Relaxed structures: Si5C

Biaxial strain was applied to Si5C in the (0001) plane. Positive strain is tensile. Indices refer to the conventional cell of the ordered crystal (P3m1). On the cubic axes of the simpler crystal in which C and Si aren't told apart, (0001) is of the type {111}. The atoms and the rest of the lattice relaxed, so that the only stress is the imposed one.

Si5C (P3m1), -1.6% biaxial strain in the (0001) plane, relaxed in r2SCAN (our DFT code):
{"group": "P3m1", "cell": {"a": 3.54, "c": 9.039}, "sites": [["C", "1a", 0, 0, 0.2453], ["Si", "1a", 0, 0, 0.0335], ["Si", "1b", "1/3", "2/3", 0.3072], ["Si", "1b", "1/3", "2/3", 0.5662], ["Si", "1c", "2/3", "1/3", 0.67], ["Si", "1c", "2/3", "1/3", 0.9278]]}

Si5C (P3m1), -1.6% biaxial strain in the (0001) plane, relaxed in PBEsol (our DFT code):
{"group": "P3m1", "cell": {"a": 3.512, "c": 9.076}, "sites": [["C", "1a", 0, 0, 0.2464], ["Si", "1a", 0, 0, 0.0359], ["Si", "1b", "1/3", "2/3", 0.306], ["Si", "1b", "1/3", "2/3", 0.564], ["Si", "1c", "2/3", "1/3", 0.671], ["Si", "1c", "2/3", "1/3", 0.9268]]}

Si5C (P3m1), -1.6% biaxial strain in the (0001) plane, relaxed in optPBE-vdW (VASP):
{"group": "P3m1", "cell": {"a": 3.576, "c": 9.082}, "sites": [["C", "1a", 0, 0, 0.2447], ["Si", "1a", 0, 0, 0.0325], ["Si", "1b", "1/3", "2/3", 0.3076], ["Si", "1b", "1/3", "2/3", 0.5672], ["Si", "1c", "2/3", "1/3", 0.6698], ["Si", "1c", "2/3", "1/3", 0.9283]]}

Si5C (P3m1), -1.6% biaxial strain in the (0001) plane, relaxed in LDA (GPAW):
{"group": "P3m1", "cell": {"a": 3.494, "c": 9.039}, "sites": [["C", "1a", 0, 0, 0.2464], ["Si", "1a", 0, 0, 0.0361], ["Si", "1b", "1/3", "2/3", 0.306], ["Si", "1b", "1/3", "2/3", 0.5637], ["Si", "1c", "2/3", "1/3", 0.6711], ["Si", "1c", "2/3", "1/3", 0.9267]]}

Si5C (P3m1), -1.6% biaxial strain in the (0001) plane, relaxed in r2SCAN+rVV10 (our DFT code):
{"group": "P3m1", "cell": {"a": 3.532, "c": 9.036}, "sites": [["C", "1a", 0, 0, 0.2455], ["Si", "1a", 0, 0, 0.0339], ["Si", "1b", "1/3", "2/3", 0.3071], ["Si", "1b", "1/3", "2/3", 0.5658], ["Si", "1c", "2/3", "1/3", 0.6702], ["Si", "1c", "2/3", "1/3", 0.9276]]}

Si5C (P3m1), -1.6% biaxial strain in the (0001) plane, relaxed in HSE06 (our DFT code):
{"group": "P3m1", "cell": {"a": 3.53, "c": 9.027}, "sites": [["C", "1a", 0, 0, 0.2454], ["Si", "1a", 0, 0, 0.0336], ["Si", "1b", "1/3", "2/3", 0.3067], ["Si", "1b", "1/3", "2/3", 0.5661], ["Si", "1c", "2/3", "1/3", 0.6701], ["Si", "1c", "2/3", "1/3", 0.9281]]}

Si5C (P3m1), -0.8% biaxial strain in the (0001) plane, relaxed in r2SCAN (our DFT code):
{"group": "P3m1", "cell": {"a": 3.569, "c": 9.006}, "sites": [["C", "1a", 0, 0, 0.2451], ["Si", "1a", 0, 0, 0.0325], ["Si", "1b", "1/3", "2/3", 0.3073], ["Si", "1b", "1/3", "2/3", 0.5673], ["Si", "1c", "2/3", "1/3", 0.6693], ["Si", "1c", "2/3", "1/3", 0.9285]]}

Si5C (P3m1), -0.8% biaxial strain in the (0001) plane, relaxed in PBEsol (our DFT code):
{"group": "P3m1", "cell": {"a": 3.541, "c": 9.039}, "sites": [["C", "1a", 0, 0, 0.2463], ["Si", "1a", 0, 0, 0.035], ["Si", "1b", "1/3", "2/3", 0.306], ["Si", "1b", "1/3", "2/3", 0.565], ["Si", "1c", "2/3", "1/3", 0.6702], ["Si", "1c", "2/3", "1/3", 0.9275]]}

Si5C (P3m1), -0.8% biaxial strain in the (0001) plane, relaxed in optPBE-vdW (VASP):
{"group": "P3m1", "cell": {"a": 3.605, "c": 9.052}, "sites": [["C", "1a", 0, 0, 0.2445], ["Si", "1a", 0, 0, 0.0316], ["Si", "1b", "1/3", "2/3", 0.3076], ["Si", "1b", "1/3", "2/3", 0.5682], ["Si", "1c", "2/3", "1/3", 0.6691], ["Si", "1c", "2/3", "1/3", 0.929]]}

Si5C (P3m1), -0.8% biaxial strain in the (0001) plane, relaxed in LDA (GPAW):
{"group": "P3m1", "cell": {"a": 3.522, "c": 8.997}, "sites": [["C", "1a", 0, 0, 0.2463], ["Si", "1a", 0, 0, 0.035], ["Si", "1b", "1/3", "2/3", 0.3061], ["Si", "1b", "1/3", "2/3", 0.5649], ["Si", "1c", "2/3", "1/3", 0.6703], ["Si", "1c", "2/3", "1/3", 0.9274]]}

Si5C (P3m1), -0.8% biaxial strain in the (0001) plane, relaxed in r2SCAN+rVV10 (our DFT code):
{"group": "P3m1", "cell": {"a": 3.561, "c": 9.002}, "sites": [["C", "1a", 0, 0, 0.2453], ["Si", "1a", 0, 0, 0.0328], ["Si", "1b", "1/3", "2/3", 0.3072], ["Si", "1b", "1/3", "2/3", 0.5669], ["Si", "1c", "2/3", "1/3", 0.6695], ["Si", "1c", "2/3", "1/3", 0.9282]]}

Si5C (P3m1), -0.8% biaxial strain in the (0001) plane, relaxed in HSE06 (our DFT code):
{"group": "P3m1", "cell": {"a": 3.559, "c": 8.997}, "sites": [["C", "1a", 0, 0, 0.2452], ["Si", "1a", 0, 0, 0.0327], ["Si", "1b", "1/3", "2/3", 0.3069], ["Si", "1b", "1/3", "2/3", 0.5671], ["Si", "1c", "2/3", "1/3", 0.6694], ["Si", "1c", "2/3", "1/3", 0.9287]]}

Si5C (P3m1), +0.8% biaxial strain in the (0001) plane, relaxed in r2SCAN (our DFT code):
{"group": "P3m1", "cell": {"a": 3.626, "c": 8.948}, "sites": [["C", "1a", 0, 0, 0.2447], ["Si", "1a", 0, 0, 0.0308], ["Si", "1b", "1/3", "2/3", 0.3076], ["Si", "1b", "1/3", "2/3", 0.5692], ["Si", "1c", "2/3", "1/3", 0.6681], ["Si", "1c", "2/3", "1/3", 0.9296]]}

Si5C (P3m1), +0.8% biaxial strain in the (0001) plane, relaxed in PBEsol (our DFT code):
{"group": "P3m1", "cell": {"a": 3.598, "c": 8.968}, "sites": [["C", "1a", 0, 0, 0.2461], ["Si", "1a", 0, 0, 0.0331], ["Si", "1b", "1/3", "2/3", 0.3061], ["Si", "1b", "1/3", "2/3", 0.5671], ["Si", "1c", "2/3", "1/3", 0.6688], ["Si", "1c", "2/3", "1/3", 0.9288]]}

Si5C (P3m1), +0.8% biaxial strain in the (0001) plane, relaxed in optPBE-vdW (VASP):
{"group": "P3m1", "cell": {"a": 3.663, "c": 8.999}, "sites": [["C", "1a", 0, 0, 0.2442], ["Si", "1a", 0, 0, 0.0301], ["Si", "1b", "1/3", "2/3", 0.3078], ["Si", "1b", "1/3", "2/3", 0.57], ["Si", "1c", "2/3", "1/3", 0.668], ["Si", "1c", "2/3", "1/3", 0.9299]]}

Si5C (P3m1), +0.8% biaxial strain in the (0001) plane, relaxed in LDA (GPAW):
{"group": "P3m1", "cell": {"a": 3.579, "c": 8.925}, "sites": [["C", "1a", 0, 0, 0.246], ["Si", "1a", 0, 0, 0.033], ["Si", "1b", "1/3", "2/3", 0.3062], ["Si", "1b", "1/3", "2/3", 0.5671], ["Si", "1c", "2/3", "1/3", 0.6688], ["Si", "1c", "2/3", "1/3", 0.9288]]}

Si5C (P3m1), +0.8% biaxial strain in the (0001) plane, relaxed in r2SCAN+rVV10 (our DFT code):
{"group": "P3m1", "cell": {"a": 3.618, "c": 8.941}, "sites": [["C", "1a", 0, 0, 0.245], ["Si", "1a", 0, 0, 0.031], ["Si", "1b", "1/3", "2/3", 0.3075], ["Si", "1b", "1/3", "2/3", 0.5689], ["Si", "1c", "2/3", "1/3", 0.6682], ["Si", "1c", "2/3", "1/3", 0.9294]]}

Si5C (P3m1), +0.8% biaxial strain in the (0001) plane, relaxed in HSE06 (our DFT code):
{"group": "P3m1", "cell": {"a": 3.616, "c": 8.941}, "sites": [["C", "1a", 0, 0, 0.2449], ["Si", "1a", 0, 0, 0.0312], ["Si", "1b", "1/3", "2/3", 0.3071], ["Si", "1b", "1/3", "2/3", 0.5689], ["Si", "1c", "2/3", "1/3", 0.6683], ["Si", "1c", "2/3", "1/3", 0.9297]]}

Si5C (P3m1), +1.6% biaxial strain in the (0001) plane, relaxed in r2SCAN (our DFT code):
{"group": "P3m1", "cell": {"a": 3.655, "c": 8.922}, "sites": [["C", "1a", 0, 0, 0.2445], ["Si", "1a", 0, 0, 0.0301], ["Si", "1b", "1/3", "2/3", 0.3077], ["Si", "1b", "1/3", "2/3", 0.5701], ["Si", "1c", "2/3", "1/3", 0.6675], ["Si", "1c", "2/3", "1/3", 0.9301]]}

Si5C (P3m1), +1.6% biaxial strain in the (0001) plane, relaxed in PBEsol (our DFT code):
{"group": "P3m1", "cell": {"a": 3.626, "c": 8.935}, "sites": [["C", "1a", 0, 0, 0.2459], ["Si", "1a", 0, 0, 0.0322], ["Si", "1b", "1/3", "2/3", 0.3062], ["Si", "1b", "1/3", "2/3", 0.5682], ["Si", "1c", "2/3", "1/3", 0.6681], ["Si", "1c", "2/3", "1/3", 0.9294]]}

Si5C (P3m1), +1.6% biaxial strain in the (0001) plane, relaxed in optPBE-vdW (VASP):
{"group": "P3m1", "cell": {"a": 3.692, "c": 8.974}, "sites": [["C", "1a", 0, 0, 0.244], ["Si", "1a", 0, 0, 0.0295], ["Si", "1b", "1/3", "2/3", 0.3079], ["Si", "1b", "1/3", "2/3", 0.5708], ["Si", "1c", "2/3", "1/3", 0.6674], ["Si", "1c", "2/3", "1/3", 0.9304]]}

Si5C (P3m1), +1.6% biaxial strain in the (0001) plane, relaxed in LDA (GPAW):
{"group": "P3m1", "cell": {"a": 3.607, "c": 8.892}, "sites": [["C", "1a", 0, 0, 0.2459], ["Si", "1a", 0, 0, 0.0321], ["Si", "1b", "1/3", "2/3", 0.3063], ["Si", "1b", "1/3", "2/3", 0.5681], ["Si", "1c", "2/3", "1/3", 0.6682], ["Si", "1c", "2/3", "1/3", 0.9294]]}

Si5C (P3m1), +1.6% biaxial strain in the (0001) plane, relaxed in r2SCAN+rVV10 (our DFT code):
{"group": "P3m1", "cell": {"a": 3.647, "c": 8.914}, "sites": [["C", "1a", 0, 0, 0.2448], ["Si", "1a", 0, 0, 0.0303], ["Si", "1b", "1/3", "2/3", 0.3076], ["Si", "1b", "1/3", "2/3", 0.5698], ["Si", "1c", "2/3", "1/3", 0.6676], ["Si", "1c", "2/3", "1/3", 0.9299]]}

Si5C (P3m1), +1.6% biaxial strain in the (0001) plane, relaxed in HSE06 (our DFT code):
{"group": "P3m1", "cell": {"a": 3.645, "c": 8.914}, "sites": [["C", "1a", 0, 0, 0.2448], ["Si", "1a", 0, 0, 0.0305], ["Si", "1b", "1/3", "2/3", 0.3072], ["Si", "1b", "1/3", "2/3", 0.5697], ["Si", "1c", "2/3", "1/3", 0.6677], ["Si", "1c", "2/3", "1/3", 0.9302]]}

Si5C (P3m1), +1.6% biaxial strain in the (0001) plane, other dimensions held, relaxed in r2SCAN (our DFT code):
{"group": "P3m1", "cell": {"a": 3.655, "c": 8.976}, "sites": [["C", "1a", 0, 0, 0.2441], ["Si", "1a", 0, 0, 0.0303], ["Si", "1b", "1/3", "2/3", 0.3078], ["Si", "1b", "1/3", "2/3", 0.5699], ["Si", "1c", "2/3", "1/3", 0.6678], ["Si", "1c", "2/3", "1/3", 0.93]]}

Si5C (P3m1), +1.6% biaxial strain in the (0001) plane, other dimensions held, relaxed in PBEsol (our DFT code):
{"group": "P3m1", "cell": {"a": 3.626, "c": 9.003}, "sites": [["C", "1a", 0, 0, 0.2454], ["Si", "1a", 0, 0, 0.0325], ["Si", "1b", "1/3", "2/3", 0.3063], ["Si", "1b", "1/3", "2/3", 0.5679], ["Si", "1c", "2/3", "1/3", 0.6685], ["Si", "1c", "2/3", "1/3", 0.9294]]}

Si5C (P3m1), +1.6% biaxial strain in the (0001) plane, other dimensions held, relaxed in optPBE-vdW (VASP):
{"group": "P3m1", "cell": {"a": 3.692, "c": 9.024}, "sites": [["C", "1a", 0, 0, 0.2436], ["Si", "1a", 0, 0, 0.0297], ["Si", "1b", "1/3", "2/3", 0.308], ["Si", "1b", "1/3", "2/3", 0.5706], ["Si", "1c", "2/3", "1/3", 0.6677], ["Si", "1c", "2/3", "1/3", 0.9303]]}

Si5C (P3m1), +1.6% biaxial strain in the (0001) plane, other dimensions held, relaxed in LDA (GPAW):
{"group": "P3m1", "cell": {"a": 3.607, "c": 8.96}, "sites": [["C", "1a", 0, 0, 0.2453], ["Si", "1a", 0, 0, 0.0325], ["Si", "1b", "1/3", "2/3", 0.3065], ["Si", "1b", "1/3", "2/3", 0.5679], ["Si", "1c", "2/3", "1/3", 0.6685], ["Si", "1c", "2/3", "1/3", 0.9293]]}

Si5C (P3m1), +1.6% biaxial strain in the (0001) plane, other dimensions held, relaxed in r2SCAN+rVV10 (our DFT code):
{"group": "P3m1", "cell": {"a": 3.647, "c": 8.97}, "sites": [["C", "1a", 0, 0, 0.2444], ["Si", "1a", 0, 0, 0.0305], ["Si", "1b", "1/3", "2/3", 0.3077], ["Si", "1b", "1/3", "2/3", 0.5696], ["Si", "1c", "2/3", "1/3", 0.6679], ["Si", "1c", "2/3", "1/3", 0.9299]]}

Si5C (P3m1), +1.6% biaxial strain in the (0001) plane, other dimensions held, relaxed in HSE06 (our DFT code):
{"group": "P3m1", "cell": {"a": 3.645, "c": 8.968}, "sites": [["C", "1a", 0, 0, 0.2443], ["Si", "1a", 0, 0, 0.0307], ["Si", "1b", "1/3", "2/3", 0.3073], ["Si", "1b", "1/3", "2/3", 0.5696], ["Si", "1c", "2/3", "1/3", 0.668], ["Si", "1c", "2/3", "1/3", 0.9301]]}
